Computed properties of YGa2In2N5 (I4mm)

YGa2In2N5 was modelled from YSc2In2N5 (I4mm; itself made from ScN by substitution) by replacing Sc by Ga.

Method
PBE: plane-wave DFT (VASP), gave the structure
PET-MAD-S 1.6: machine-learned potential, relaxed for itself
MS2: meta-GGA DFT (VASP), relaxed for itself

Computing times, on virtual CPUs of a shared server
Method | k-points | One run
PBE (VASP) | 9×9×9 | 3.1 min on 2 CPUs
MS2 (VASP) | 9×9×9 | 3.7 min on 8 CPUs
PET-MAD-S 1.6 | n/a | under 1 s on 1 CPU
One run is the wall time to compute the 10-atom cell from scratch, at fixed geometry with those k-points, plus any analysis of its bands, orbitals and charges, which differs between methods.

A machine-learned potential finds that this structure, once disturbed, distorts and gains at least 279 meV per atom. The density of states is a broadened average over interpolated bands, and can be 20% or more from the value at the Fermi level itself. The orbitals' densities at the program's own Fermi level add up to more than the PBE density of states. Two such values in three are over 10% too low, and some by half.

Structure
The crystal is tetragonal (I4mm). Its primitive cell in extended XYZ format, in Å:
10
Lattice="0 -3.3149 0 -3.3149 0 0 1.6574 -1.6574 -11.2534" pbc="T T T"
N 0 -3.315 -2.16
N -1.657 -1.657 -4.393
N 0 -3.315 -6.942
N -1.657 -1.657 -9.043
N -1.657 -1.657 -0.001
Ga -1.657 -1.657 -2.162
Ga 0 -3.315 -9.045
Y 0 -3.315 -4.432
In -1.657 -1.657 -11.235
In -1.657 -1.657 -6.854

Properties
Property | Method and value
Formation energy (eV/atom) | PBE gives −0.111, PET-MAD-S 1.6 gives −0.336
Volume per atom (Å³) | PBE gives 12.37, PET-MAD-S 1.6 gives 11.92, MS2 gives 12.00
Density of states at E_F (states/eV per atom) | PBE gives 0.05, MS2 gives 0.02

It has no band gap in PBE, and the states at the Fermi level are mainly N p.

Stability
At 0 K, PET-MAD-S 1.6 finds it unstable, with imaginary vibration at the zone centre (down to 239i cm⁻¹).